Computed properties of K2WBr5Cl (I4mm)

K2WBr5Cl was modelled from K2WCl6 (Fm-3m) by replacing 83.3% of the Cl by Br in an ordered pattern.

Structure relaxed by PBE in the program VASP. Relaxed separately: the machine-learned potential SevenNet-l3i5.

Computing times, on virtual CPUs of a shared server
Method | k-points | One run
PBE (VASP) | 5×5×5 | not given
r2SCAN (Quantum ESPRESSO) | 5×5×5 | 7.2 min on 4 CPUs
SevenNet-l3i5 | n/a | under 1 s on 1 CPU
One run is the wall time to compute the 9-atom cell from scratch, at fixed geometry with those k-points, plus any analysis of its bands, orbitals and charges, which differs between methods.

A machine-learned potential finds that this structure, once disturbed, distorts and gains at least 8 meV per atom. The density of states is a broadened average over interpolated bands, and can be 20% or more from the value at the Fermi level itself. The orbitals' densities at the program's own Fermi level add up to more than the PBE density of states. Two such values in three are over 10% too low, and some by half. The formation energy's elemental references include the Br2 molecule.

data_K2WBr5Cl
_symmetry_space_group_name_H-M 'I4mm'
_symmetry_Int_Tables_number 107
_cell_length_a 7.479
_cell_length_b 7.479
_cell_length_c 10.294
_cell_angle_alpha 90
_cell_angle_beta 90
_cell_angle_gamma 90
loop_
_atom_site_label
_atom_site_fract_x
_atom_site_fract_y
_atom_site_fract_z
Br1 0 0 0.7564
Br2 0.2407 0.2407 0.0015
Cl1 0 0 0.2328
K1 0 0.5 0.2513
W1 0 0 0.0023

Method | Formation energy (eV/atom) | Volume per atom (Å³) | Density of states within 0.4 eV of E_F (states/eV per atom)
PBE | −1.125 | 31.99 | 0.77
SevenNet-l3i5 | −1.188 | 32.75 | n/a

It has no band gap in PBE, and the states at the Fermi level are mainly W d.

At 0 K, SevenNet-l3i5 finds it unstable, with imaginary vibration at the zone centre (down to 32i cm⁻¹).